Orthorhombic WMoP2I2 from first principles

The starting structure is that of WTe2 (Pmn2_1), with Te replaced by equal parts of P and I and half of the W replaced by Mo in one ordered arrangement.

r2SCAN+D3(BJ): meta-GGA DFT (VASP), gave the structure
rev-vdW-DF2: plane-wave DFT (VASP), relaxed for itself
LDA: plane-wave DFT (GPAW), at the r2SCAN+D3(BJ) geometry

Computing times, on virtual CPUs of a shared Intel Xeon server
Method | k-points | One run
r2SCAN+D3(BJ) (VASP) | 5×9×3 | not given
r2SCAN+D3(BJ) (GPAW) | 5×9×3 | 3.9 min on 8 CPUs
rev-vdW-DF2 (VASP) | 5×9×3 | not given
LDA (GPAW) | 5×9×3 | 3.2 min on 4 CPUs
r2SCAN+rVV10 (VASP) | 5×9×3 | not given
One run is the wall time to compute the 12-atom cell from scratch, at fixed geometry with those k-points, plus any analysis of its bands, orbitals and charges, which differs between methods.

A machine-learned potential finds that this structure, once disturbed, distorts and gains at least 16 meV per atom. The formation energy's elemental references include the I2 molecule and orthorhombic P. The density of states is a broadened average over interpolated bands, and can be 20% or more from the value at the Fermi level itself. The k-mesh alone can make changes of about 3% in the density of states, so its trend here is hardly resolved.

The crystal is orthorhombic (Pmc21). Its primitive cell in extended XYZ format, in Å:
12
Lattice="-6.1817 0 0 0 -3.4342 0 0 0 12.6919" pbc="T T T"
P -5.077 -1.717 11.885
P -1.09 0 5.547
P -4.181 0 0.99
P -1.986 -1.717 7.344
Mo -0.312 0 0.176
Mo -3.403 0 6.361
I -4.258 -1.717 4.337
I -1.938 0 10.68
I -5.029 0 8.55
I -1.167 -1.717 2.201
W -5.87 -1.717 6.515
W -2.779 -1.717 0.022

Property | Method and value
Formation energy (eV/atom) | r2SCAN+D3(BJ) gives −0.027, rev-vdW-DF2 gives −0.062
Volume per atom (Å³) | r2SCAN+D3(BJ) gives 22.45, rev-vdW-DF2 gives 22.15
Density of states within 0.4 eV of E_F (states/eV per atom) | r2SCAN+D3(BJ) gives 0.55, rev-vdW-DF2 gives 0.61, LDA gives 0.60

It has no band gap in r2SCAN+D3(BJ), and the states at the Fermi level are mainly Mo d and W d.